Relaxed structures: LiCaP

In LiCaP, one Li atom in 9 was replaced by Mg, Zn or In. All runs used one cell of 27 atoms, in which the atoms and the lattice relaxed.

LiCaP (P31m), relaxed in r2SCAN (VASP):
{"group": "P31m", "cell": {"a": 6.986, "c": 4.14}, "sites": [["Ca", "3c", 0, 0.5789, 0.5001], ["Li", "3c", 0, 0.2361, 0.9998], ["P", "1a", 0, 0, 0.5001], ["P", "2b", "1/3", "2/3", 0.0001]]}

LiCaP (started in P31m), relaxed in PBEsol (GPAW):
{"group": "P-62m", "cell": {"a": 6.927, "c": 4.115}, "sites": [["Ca", "3g", 0, 0.5785, 0.5], ["Li", "3f", 0, 0.2363, 0], ["P", "1b", 0, 0, 0.5], ["P", "2c", "1/3", "2/3", 0]]}

Mg substituting for Li in LiCaP (P31m), 1 in 9, spin-polarized, relaxed in r2SCAN (VASP):
27
Lattice="6.9919 -0.0057 4.1574 -3.5009 6.0523 4.1574 -3.4922 -6.0487 4.1594" pbc="T T T"
P -0.012 -0.02 2.051
Li 1.669 -0.012 4.145
Li -0.845 1.439 4.145
P 0.022 -4.024 4.161
P -3.496 -1.993 4.161
Li -0.829 -1.436 4.157
Ca -2.016 -3.492 6.231
Ca 1.473 -2.539 6.238
Ca -2.936 0.007 6.238
P -0.002 -0.004 6.229
Ca 1.45 2.512 6.174
Ca 4.02 0.021 6.253
Ca -1.992 3.492 6.253
Li 2.627 -4.574 8.316
P 0.001 -4.035 8.308
P -3.494 -2.017 8.308
Li -0.833 -1.442 8.314
Li -5.274 -0.012 8.316
Li 1.656 -0.005 8.315
Li -0.832 1.432 8.315
P 3.462 2.051 8.327
P 0.045 4.024 8.327
Mg 2.662 4.61 8.327
Ca 1.495 -2.549 10.381
Ca -2.955 0.021 10.381
P -0.021 -0.036 10.435
Ca 1.445 2.504 10.467

Mg substituting for Li in LiCaP (P31m), 1 in 9, spin-polarized, relaxed in PBEsol (GPAW):
27
Lattice="6.9334 0.0001 4.1323 -3.4666 6.0045 4.1323 -3.4678 -6.0064 4.1341" pbc="T T T"
P -0.006 -0.01 2.045
P 0.019 -3.993 4.134
P -3.467 -1.98 4.134
Li -0.822 -1.424 4.126
Li 1.654 -0.009 4.126
Li -0.835 1.428 4.126
Ca 1.439 2.493 6.138
Ca -1.997 -3.459 6.193
Ca 1.46 -2.521 6.202
Ca -2.913 0.004 6.202
P -0.003 -0.005 6.192
Ca 3.984 0.022 6.217
Ca -1.973 3.461 6.217
Li 2.618 -4.542 8.269
P 0.001 -4.008 8.258
P -3.472 -2.003 8.258
Li -0.831 -1.439 8.267
Li -5.243 -0.004 8.269
Li 1.635 -0.007 8.266
Li -0.823 1.412 8.266
P 3.442 2.033 8.274
P 0.04 3.997 8.274
Mg 2.64 4.572 8.274
Ca 1.483 -2.535 10.312
Ca -2.937 0.017 10.312
P -0.016 -0.028 10.362
Ca 1.439 2.493 10.4

Zn substituting for Li in LiCaP (P31m), 1 in 9, relaxed in r2SCAN (VASP):
27
Lattice="6.9787 0.0064 4.1374 -3.4838 6.0469 4.1374 -3.4936 -6.051 4.1352" pbc="T T T"
P -0.005 -0.009 2.066
P 0.008 -4.025 4.14
P -3.49 -2.005 4.14
P 3.466 -2.02 4.134
Li -0.826 -1.43 4.14
Li 1.664 0.006 4.148
Li -0.827 1.444 4.148
P -3.482 1.991 4.134
Ca -2.023 -3.504 6.193
Ca 1.469 -2.535 6.214
Ca -2.93 0.004 6.214
P 0.006 0.011 6.206
Ca 4.053 0.004 6.195
Ca 1.472 2.549 6.197
Ca -2.023 3.512 6.195
Li 2.64 -4.64 8.276
P 0.001 -4.028 8.273
P -3.489 -2.013 8.273
Li -0.829 -1.436 8.263
Li -5.338 -0.033 8.276
Li 1.665 0.008 8.26
Li -0.826 1.445 8.26
Zn 2.659 4.606 8.272
Ca 1.466 -2.532 10.344
Ca -2.926 0.003 10.344
P 0 0 10.342
Ca 1.477 2.559 10.367

Zn substituting for Li in LiCaP (P31m), 1 in 9, relaxed in PBEsol (GPAW):
27
Lattice="6.9097 -0.0108 4.1159 -3.4642 5.9785 4.1159 -3.4459 -5.9685 4.1167" pbc="T T T"
P -0.029 -0.051 2.017
P 0.028 -3.967 4.121
P -3.45 -1.96 4.121
Li -0.812 -1.406 4.124
Li 1.652 -0.006 4.119
Li -0.831 1.428 4.119
Ca 1.455 2.52 6.14
Ca -1.996 -3.457 6.157
Ca 1.467 -2.505 6.182
Ca -2.903 0.018 6.182
P 0.007 0.012 6.169
Ca 3.992 0.009 6.169
Ca -1.988 3.461 6.169
Li 2.611 -4.578 8.235
P 0.005 -3.979 8.222
P -3.448 -1.985 8.222
Li -0.822 -1.423 8.218
Li -5.27 -0.028 8.235
Li 1.639 0.004 8.226
Li -0.816 1.422 8.226
P 3.428 2.022 8.238
P 0.037 3.98 8.238
Zn 2.611 4.523 8.244
Ca 1.463 -2.511 10.285
Ca -2.906 0.012 10.285
P -0.028 -0.049 10.34
Ca 1.451 2.514 10.344

In substituting for Li in LiCaP (P31m), 1 in 9, relaxed in r2SCAN (VASP):
27
Lattice="7.0309 0.1668 4.2462 -3.371 6.1723 4.2462 -3.5445 -6.1393 4.0517" pbc="T T T"
P 0.237 0.41 2.331
Li -0.776 -1.343 4.133
Li 1.736 0.123 4.26
Li -0.762 1.565 4.26
Ca -1.932 -3.345 6.243
Ca 1.487 2.576 6.219
Ca 1.514 -2.477 6.251
P 0.017 0.029 6.296
Ca -2.902 0.073 6.251
Ca 4.303 0.102 6.273
Ca -2.063 3.778 6.273
P 0.104 -3.982 8.326
P -3.501 -1.901 8.326
P 3.567 -1.846 8.319
Li 1.758 0.071 8.294
Li -0.818 1.558 8.294
P 3.56 2.069 8.314
P -3.383 2.166 8.319
P 0.012 4.118 8.314
Li 2.727 -4.524 8.376
Li -0.77 -1.333 8.383
Li -5.282 0.1 8.376
In 2.721 4.713 8.487
Ca 1.617 -2.486 10.412
Ca -2.961 0.158 10.412
P 0.072 0.125 10.458
Ca 1.561 2.704 10.508

In substituting for Li in LiCaP (P31m), 1 in 9, relaxed in PBEsol (GPAW):
27
Lattice="6.9709 0.152 4.2062 -3.3538 6.113 4.2062 -3.5138 -6.0861 4.032" pbc="T T T"
P 0.221 0.382 2.291
Li -0.775 -1.342 4.091
Li 1.718 0.11 4.23
Li -0.763 1.543 4.23
Ca -1.922 -3.329 6.199
Ca 1.497 -2.469 6.203
P 0.011 0.02 6.242
Ca -2.887 0.061 6.203
Ca 4.242 0.086 6.218
Ca 1.471 2.548 6.172
Ca -2.046 3.717 6.218
Li 1.732 0.063 8.235
Li -0.811 1.532 8.235
Li 2.709 -4.489 8.309
P 0.094 -3.959 8.267
P -3.475 -1.898 8.267
P 3.532 -1.85 8.255
Li -0.775 -1.342 8.321
Li -5.242 0.102 8.309
P 3.527 2.038 8.25
P -3.369 2.134 8.255
P 0.002 4.074 8.25
In 2.703 4.681 8.412
Ca 1.593 -2.477 10.334
Ca -2.942 0.141 10.334
P 0.068 0.119 10.369
Ca 1.539 2.666 10.411
